Computed properties of Hf4Zr3Sn (Pmm2)

The starting structure is that of HfZr (P-6m2), with 1/4 of the Zr replaced by Sn in one ordered arrangement.

Structure relaxed by PBEsol in the program VASP. Also run on that structure: r2SCAN (GPAW). Relaxed separately: the machine-learned potential MACE-MPA-0 and LDA (GPAW).

Computing times, on virtual CPUs of a shared server
Method | k-points | One run
PBEsol (VASP) | 11×4×7 | not given
LDA (GPAW) | 11×4×7 | 94 s on 8 CPUs
r2SCAN (GPAW) | 11×4×7 | 6.4 min on 8 CPUs
MACE-MPA-0 | n/a | under 1 s on 1 CPU
One run is the wall time to compute the 8-atom cell from scratch, at fixed geometry with those k-points, plus any analysis of its bands, orbitals and charges, which differs between methods.

The density of states is a broadened average over interpolated bands, and can be 20% or more from the value at the Fermi level itself. The k-mesh alone can make changes of about 3% in the density of states, so its trend here is hardly resolved.

The crystal is orthorhombic (Pmm2). Its primitive cell in JSON:
{"lattice_angstrom": [[0.0, 0.0, 3.192], [10.0673, 0.0, 0.0], [0.0, 5.4175, 0.0]], "species": ["Zr", "Zr", "Zr", "Sn", "Hf", "Hf", "Hf", "Hf"], "fractional": [[0.0, 0.0, 0.9847], [0.5, 0.0, 0.4949], [0.5, 0.5, 0.4931], [0.0, 0.5, 0.0039], [0.5, 0.2521, 0.8396], [0.5, 0.7479, 0.8396], [0.0, 0.2445, 0.3388], [0.0, 0.7555, 0.3388]]}

At 0 K, MACE-MPA-0 finds no imaginary vibration in a supercell of 64 atoms.

Formation energy (eV/atom): PBEsol gives −0.113, MACE-MPA-0 gives −0.103
Volume per atom (Å³): PBEsol gives 21.76, MACE-MPA-0 gives 22.62, LDA gives 21.06
Bulk modulus (GPa): MACE-MPA-0 gives 98
Density of states at E_F (states/eV per atom): PBEsol gives 0.92, r2SCAN gives 0.82, LDA gives 0.91

It has no band gap in PBEsol, and the states at the Fermi level are mainly Hf d and Zr d.